Relaxed structures: CoNiTi2O6

One point defect at a time was put into CoNiTi2O6: Co-on-Ti antisite (site 1 of 2); Ti vacancy (site 2 of 2). The perfect cell has 40 atoms. Its lattice was held, and the atoms relaxed.

A neutral Co-on-Ti antisite (site 1 of 2) in CoNiTi2O6 (R3), 40-atom cell, spin-polarized, not the ground state, relaxed in PBEsol:
{"group": "R3", "cell": {"a": 10.017, "c": 13.645}, "sites": [["Co", "3a", 0, 0, 0.1564], ["Co", "3a", 0, 0, 0.644], ["Co", "9b", 0.0062, 0.5061, 0.6495], ["Ni", "3a", 0, 0, 0.3526], ["Ni", "9b", 0.1667, 0.8311, 0.6832], ["O", "9b", 0.0061, 0.1819, 0.579], ["O", "9b", 0.0074, 0.6566, 0.2479], ["O", "9b", 0.0146, 0.841, 0.0867], ["O", "9b", 0.0147, 0.3365, 0.0856], ["O", "9b", 0.1534, 0.0037, 0.2489], ["O", "9b", 0.1574, 0.1507, 0.7524], ["O", "9b", 0.1592, 0.6774, 0.0852], ["O", "9b", 0.173, 0.4899, 0.5808], ["Ti", "3a", 0, 0, 0.8541], ["Ti", "9b", 0.0029, 0.5001, 0.1446], ["Ti", "9b", 0.0132, 0.5073, 0.8538]]}

A neutral Ti vacancy (site 2 of 2) in CoNiTi2O6 (R3), 40-atom cell, spin-polarized, not the ground state, relaxed in PBEsol:
{"group": "R3", "cell": {"a": 10.017, "c": 13.645}, "sites": [["Co", "3a", 0, 0, 0.6616], ["Co", "9b", 0.0079, 0.4966, 0.6484], ["Ni", "3a", 0, 0, 0.3521], ["Ni", "9b", 0.159, 0.336, 0.6815], ["O", "9b", 0.0007, 0.1646, 0.5898], ["O", "9b", 0.0016, 0.8461, 0.7384], ["O", "9b", 0.0115, 0.16, 0.2487], ["O", "9b", 0.0133, 0.8385, 0.0842], ["O", "9b", 0.0167, 0.6789, 0.5783], ["O", "9b", 0.0206, 0.345, 0.09], ["O", "9b", 0.1488, 0.4704, 0.581], ["O", "9b", 0.1553, 0.6736, 0.0878], ["Ti", "3a", 0, 0, 0.1447], ["Ti", "9b", 0.1709, 0.8271, 0.1903], ["Ti", "9b", 0.173, 0.8135, 0.477]]}
